Relaxed structures: AlB5N6

A uniaxial stress strained AlB5N6 along [1-100]. Positive strain is tensile. The atoms and the rest of the lattice relaxed, so that the only stress is the imposed one.

AlB5N6 (P3m1), relaxed in PBE (VASP):
{"group": "P3m1", "cell": {"a": 2.654, "c": 13.21}, "sites": [["Al", "1a", 0, 0, 0.6679], ["B", "1a", 0, 0, 0.0058], ["B", "1a", 0, 0, 0.3241], ["B", "1c", "2/3", "1/3", 0.1649], ["B", "1c", "2/3", "1/3", 0.4836], ["B", "1c", "2/3", "1/3", 0.8465], ["N", "1a", 0, 0, 0.2054], ["N", "1a", 0, 0, 0.5234], ["N", "1a", 0, 0, 0.8871], ["N", "1c", "2/3", "1/3", 0.0462], ["N", "1c", "2/3", "1/3", 0.3645], ["N", "1c", "2/3", "1/3", 0.7305]]}

AlB5N6 (P3m1), -2% uniaxial strain along [1-100], relaxed in PBE (VASP):
{"group": "Cm", "cell": {"a": 4.504, "b": 2.664, "c": 13.229, "beta": 90.08}, "sites": [["Al", "2a", 0.0012, 0, 0.6676], ["B", "2a", 0.166, 0.5, 0.8467], ["B", "2a", 0.1671, 0.5, 0.1649], ["B", "2a", 0.1687, 0.5, 0.4834], ["B", "2a", 0.4987, 0.5, 0.0059], ["B", "2a", 0.4999, 0.5, 0.324], ["N", "2a", 0.0008, 0, 0.2054], ["N", "2a", 0.0023, 0, 0.5232], ["N", "2a", 0.1639, 0.5, 0.7308], ["N", "2a", 0.1653, 0.5, 0.0463], ["N", "2a", 0.1665, 0.5, 0.3644], ["N", "2a", 0.4996, 0.5, 0.8873]]}

AlB5N6 (P3m1), -1% uniaxial strain along [1-100], relaxed in PBE (VASP):
{"group": "Cm", "cell": {"a": 4.55, "b": 2.659, "c": 13.22, "beta": 90.04}, "sites": [["Al", "2a", 0.0006, 0, 0.6677], ["B", "2a", 0.1664, 0.5, 0.8466], ["B", "2a", 0.1669, 0.5, 0.1649], ["B", "2a", 0.1677, 0.5, 0.4835], ["B", "2a", 0.4993, 0.5, 0.0059], ["B", "2a", 0.4999, 0.5, 0.3241], ["N", "2a", 0.0003, 0, 0.2054], ["N", "2a", 0.0011, 0, 0.5233], ["N", "2a", 0.1653, 0.5, 0.7306], ["N", "2a", 0.166, 0.5, 0.0463], ["N", "2a", 0.1666, 0.5, 0.3644], ["N", "2a", 0.4998, 0.5, 0.8872]]}

AlB5N6 (P3m1), +1% uniaxial strain along [1-100], relaxed in PBE (VASP):
{"group": "Cm", "cell": {"a": 4.642, "b": 2.649, "c": 13.201, "beta": 90.04}, "sites": [["Al", "2a", 0.0006, 0, 0.6681], ["B", "2a", 0.3332, 0, 0.8464], ["B", "2a", 0.3337, 0, 0.1649], ["B", "2a", 0.3344, 0, 0.4837], ["B", "2a", 0.4992, 0.5, 0.0057], ["B", "2a", 0.4998, 0.5, 0.3242], ["N", "2a", 0.0002, 0, 0.2054], ["N", "2a", 0.0009, 0, 0.5235], ["N", "2a", 0.3321, 0, 0.7303], ["N", "2a", 0.3328, 0, 0.0462], ["N", "2a", 0.3334, 0, 0.3645], ["N", "2a", 0.4997, 0.5, 0.887]]}

AlB5N6 (P3m1), +2% uniaxial strain along [1-100], relaxed in PBE (VASP):
{"group": "Cm", "cell": {"a": 4.688, "b": 2.645, "c": 13.191, "beta": 90.07}, "sites": [["Al", "2a", 0.0013, 0, 0.6683], ["B", "2a", 0.3331, 0, 0.8463], ["B", "2a", 0.3342, 0, 0.1649], ["B", "2a", 0.3356, 0, 0.4838], ["B", "2a", 0.4983, 0.5, 0.0057], ["B", "2a", 0.4994, 0.5, 0.3242], ["N", "2a", 0.0003, 0, 0.2054], ["N", "2a", 0.0017, 0, 0.5236], ["N", "2a", 0.331, 0, 0.7301], ["N", "2a", 0.3324, 0, 0.0461], ["N", "2a", 0.3335, 0, 0.3646], ["N", "2a", 0.4992, 0.5, 0.8869]]}

AlB5N6 (P3m1), +2% uniaxial strain along [1-100], other dimensions held, relaxed in PBE (VASP):
{"group": "Cm", "cell": {"a": 4.688, "b": 2.654, "c": 13.21, "beta": 90.0}, "sites": [["Al", "2a", 0.0015, 0, 0.3316], ["B", "2a", 0.3334, 0, 0.1537], ["B", "2a", 0.334, 0, 0.8351], ["B", "2a", 0.335, 0, 0.5162], ["B", "2a", 0.4986, 0.5, 0.9943], ["B", "2a", 0.4992, 0.5, 0.6758], ["N", "2a", 0.0002, 0, 0.7946], ["N", "2a", 0.001, 0, 0.4764], ["N", "2a", 0.3316, 0, 0.2699], ["N", "2a", 0.3326, 0, 0.9539], ["N", "2a", 0.3333, 0, 0.6354], ["N", "2a", 0.4995, 0.5, 0.1131]]}
